Relaxed structures: ZrSiO4

One point defect at a time was put into ZrSiO4: O vacancy (site 2 of 4); Si vacancy. The perfect cell has 36 atoms. Its lattice was held, and the atoms relaxed.

A neutral O vacancy (site 2 of 4) in ZrSiO4 (Imm2), 36-atom cell, relaxed in PBEsol (Quantum ESPRESSO):
{"group": "Imm2", "cell": {"a": 9.994, "b": 17.604, "c": 9.767}, "sites": [["O", "2a", 0, 0, 0.7566], ["O", "4c", 0.1665, 0, 0.0182], ["O", "4d", 0, 0.3285, 0.2058], ["O", "4d", 0, 0.3474, 0.7697], ["O", "8e", 0.1917, 0.3356, 0.0152], ["O", "8e", 0.1955, 0.0756, 0.2523], ["O", "8e", 0.2233, 0.4079, 0.2533], ["O", "8e", 0.2317, 0.2559, 0.2443], ["Si", "4c", 0.125, 0, 0.1823], ["Si", "8e", 0.1615, 0.332, 0.18], ["Zr", "4c", 0.1858, 0, 0.8189], ["Zr", "8e", 0.192, 0.3389, 0.8155]]}

A neutral Si vacancy in ZrSiO4 (Imm2), 36-atom cell, relaxed in PBEsol (Quantum ESPRESSO):
35
Lattice="0 0 -9.7669 0 9.9937 0 8.8019 4.9968 -4.8835" pbc="T T T"
O 8.754 14.951 -12.484
O 4.594 7.583 -12.259
O 7.284 7.768 -12.191
O 7.155 12.186 -12.206
O 5.754 9.947 -11.787
Si 5.863 8.319 -11.556
Si 5.773 11.566 -11.585
O 5.686 11.91 -9.98
O 5.846 8.008 -9.938
Zr 0.075 1.841 -8.02
Zr 0.013 8.019 -7.98
Zr 5.855 8.019 -7.98
Zr 5.793 11.835 -8.02
O 5.916 9.954 -7.601
O 7.515 7.189 -7.323
O 7.386 12.765 -7.308
O 1.773 2.54 -7.203
O 4.095 2.54 -7.203
O 1.602 7.235 -7.126
O 4.266 7.235 -7.126
O 2.934 2.109 -6.49
Si 2.934 7.057 -6.154
O 2.934 5.726 -5.16
O 2.934 8.17 -4.946
Zr 2.934 6.925 -3.361
Zr 2.934 3.222 -3.319
O 1.376 2.276 -2.613
O 2.934 4.917 -2.603
O 4.492 12.269 -2.613
O 1.274 7.583 -2.492
O 0.114 9.947 -2.02
Si 0.095 1.573 -1.818
Si 0.005 8.319 -1.79
O 0.182 1.917 -0.213
O 0.022 8.008 -0.171
